Relaxed structures: Sn2Si3C4Ge

In Sn2Si3C4Ge, every Sn atom was replaced by Zr, Ta or Pb. Each began in the structure of Sn2Si3C4Ge, and the atoms and the lattice relaxed within its symmetry.

Sn2Si3C4Ge (I-4m2), relaxed in PBEsol (our DFT code):
{"group": "I-4m2", "cell": {"a": 3.377, "c": 24.946}, "sites": [["C", "4e", 0, 0, 0.2111], ["C", "4e", 0, 0, 0.3974], ["Ge", "2a", 0, 0, 0], ["Si", "2d", 0, 0.5, 0.75], ["Si", "4f", 0, 0.5, 0.5647], ["Sn", "4f", 0, 0.5, 0.1571]]}

Sn2Si3C4Ge (I-4m2), relaxed in TM (VASP):
{"group": "I-4m2", "cell": {"a": 3.367, "c": 24.903}, "sites": [["C", "4e", 0, 0, 0.2114], ["C", "4e", 0, 0, 0.3978], ["Ge", "2a", 0, 0, 0], ["Si", "2d", 0, 0.5, 0.75], ["Si", "4f", 0, 0.5, 0.5646], ["Sn", "4f", 0, 0.5, 0.157]]}

Sn2Si3C4Ge (I-4m2), relaxed in HSE06 (our DFT code):
{"group": "I-4m2", "cell": {"a": 3.407, "c": 24.581}, "sites": [["C", "4e", 0, 0, 0.2107], ["C", "4e", 0, 0, 0.3976], ["Ge", "2a", 0, 0, 0], ["Si", "2d", 0, 0.5, 0.75], ["Si", "4f", 0, 0.5, 0.5622], ["Sn", "4f", 0, 0.5, 0.1567]]}

Zr2Si3C4Ge (I-4m2), relaxed in PBEsol (our DFT code):
{"group": "I-4m2", "cell": {"a": 3.36, "c": 25.334}, "sites": [["C", "4e", 0, 0, 0.2102], ["C", "4e", 0, 0, 0.398], ["Ge", "2a", 0, 0, 0], ["Si", "2d", 0, 0.5, 0.75], ["Si", "4f", 0, 0.5, 0.5674], ["Zr", "4f", 0, 0.5, 0.1563]]}

Zr2Si3C4Ge (I-4m2), relaxed in TM (VASP):
{"group": "I-4m2", "cell": {"a": 3.359, "c": 25.31}, "sites": [["C", "4e", 0, 0, 0.2106], ["C", "4e", 0, 0, 0.3986], ["Ge", "2a", 0, 0, 0], ["Si", "2d", 0, 0.5, 0.75], ["Si", "4f", 0, 0.5, 0.5671], ["Zr", "4f", 0, 0.5, 0.1562]]}

Zr2Si3C4Ge (I-4m2), relaxed in HSE06 (our DFT code):
{"group": "I-4m2", "cell": {"a": 3.372, "c": 25.322}, "sites": [["C", "4e", 0, 0, 0.2101], ["C", "4e", 0, 0, 0.3979], ["Ge", "2a", 0, 0, 0], ["Si", "2d", 0, 0.5, 0.75], ["Si", "4f", 0, 0.5, 0.5671], ["Zr", "4f", 0, 0.5, 0.1563]]}

Ta2Si3C4Ge (I-4m2), relaxed in PBEsol (our DFT code):
{"group": "I-4m2", "cell": {"a": 3.282, "c": 25.098}, "sites": [["C", "4e", 0, 0, 0.2081], ["C", "4e", 0, 0, 0.3941], ["Ge", "2a", 0, 0, 0], ["Si", "2d", 0, 0.5, 0.75], ["Si", "4f", 0, 0.5, 0.5698], ["Ta", "4f", 0, 0.5, 0.1571]]}

Ta2Si3C4Ge (I-4m2), relaxed in TM (VASP):
{"group": "I-4m2", "cell": {"a": 3.275, "c": 25.041}, "sites": [["C", "4e", 0, 0, 0.2085], ["C", "4e", 0, 0, 0.3946], ["Ge", "2a", 0, 0, 0], ["Si", "2d", 0, 0.5, 0.75], ["Si", "4f", 0, 0.5, 0.5695], ["Ta", "4f", 0, 0.5, 0.1569]]}

Ta2Si3C4Ge (I-4m2), relaxed in HSE06 (our DFT code):
{"group": "I-4m2", "cell": {"a": 3.296, "c": 25.015}, "sites": [["C", "4e", 0, 0, 0.2077], ["C", "4e", 0, 0, 0.3939], ["Ge", "2a", 0, 0, 0], ["Si", "2d", 0, 0.5, 0.75], ["Si", "4f", 0, 0.5, 0.5697], ["Ta", "4f", 0, 0.5, 0.1569]]}

Pb2Si3C4Ge (I-4m2), relaxed in PBEsol (our DFT code):
{"group": "I-4m2", "cell": {"a": 3.447, "c": 25.303}, "sites": [["C", "4e", 0, 0, 0.2135], ["C", "4e", 0, 0, 0.4023], ["Ge", "2a", 0, 0, 0], ["Pb", "4f", 0, 0.5, 0.156], ["Si", "2d", 0, 0.5, 0.75], ["Si", "4f", 0, 0.5, 0.5613]]}

Pb2Si3C4Ge (I-4m2), relaxed in TM (VASP):
{"group": "I-4m2", "cell": {"a": 3.44, "c": 25.267}, "sites": [["C", "4e", 0, 0, 0.214], ["C", "4e", 0, 0, 0.4028], ["Ge", "2a", 0, 0, 0], ["Pb", "4f", 0, 0.5, 0.1559], ["Si", "2d", 0, 0.5, 0.75], ["Si", "4f", 0, 0.5, 0.5611]]}

Pb2Si3C4Ge (I-4m2), relaxed in HSE06 (our DFT code):
{"group": "I-4m2", "cell": {"a": 3.456, "c": 25.11}, "sites": [["C", "4e", 0, 0, 0.213], ["C", "4e", 0, 0, 0.4017], ["Ge", "2a", 0, 0, 0], ["Pb", "4f", 0, 0.5, 0.1559], ["Si", "2d", 0, 0.5, 0.75], ["Si", "4f", 0, 0.5, 0.5602]]}

Pb2Si3C4Ge (I-4m2), held on the lattice of Sn2Si3C4Ge, relaxed in r2SCAN (our DFT code):
{"group": "I-4m2", "cell": {"a": 3.413, "c": 24.662}, "sites": [["C", "4e", 0, 0, 0.2136], ["C", "4e", 0, 0, 0.4026], ["Ge", "2a", 0, 0, 0], ["Pb", "4f", 0, 0.5, 0.1557], ["Si", "2d", 0, 0.5, 0.75], ["Si", "4f", 0, 0.5, 0.56]]}

Pb2Si3C4Ge (I-4m2), held on the lattice of Sn2Si3C4Ge, relaxed in PBEsol (our DFT code):
{"group": "I-4m2", "cell": {"a": 3.376, "c": 24.951}, "sites": [["C", "4e", 0, 0, 0.2136], ["C", "4e", 0, 0, 0.4022], ["Ge", "2a", 0, 0, 0], ["Pb", "4f", 0, 0.5, 0.1561], ["Si", "2d", 0, 0.5, 0.75], ["Si", "4f", 0, 0.5, 0.562]]}

Pb2Si3C4Ge (I-4m2), held on the lattice of Sn2Si3C4Ge, relaxed in TM (VASP):
{"group": "I-4m2", "cell": {"a": 3.366, "c": 24.912}, "sites": [["C", "4e", 0, 0, 0.2141], ["C", "4e", 0, 0, 0.4027], ["Ge", "2a", 0, 0, 0], ["Pb", "4f", 0, 0.5, 0.1561], ["Si", "2d", 0, 0.5, 0.75], ["Si", "4f", 0, 0.5, 0.562]]}

Pb2Si3C4Ge (I-4m2), held on the lattice of Sn2Si3C4Ge, relaxed in HSE06 (our DFT code):
{"group": "I-4m2", "cell": {"a": 3.407, "c": 24.579}, "sites": [["C", "4e", 0, 0, 0.2132], ["C", "4e", 0, 0, 0.4017], ["Ge", "2a", 0, 0, 0], ["Pb", "4f", 0, 0.5, 0.156], ["Si", "2d", 0, 0.5, 0.75], ["Si", "4f", 0, 0.5, 0.5605]]}
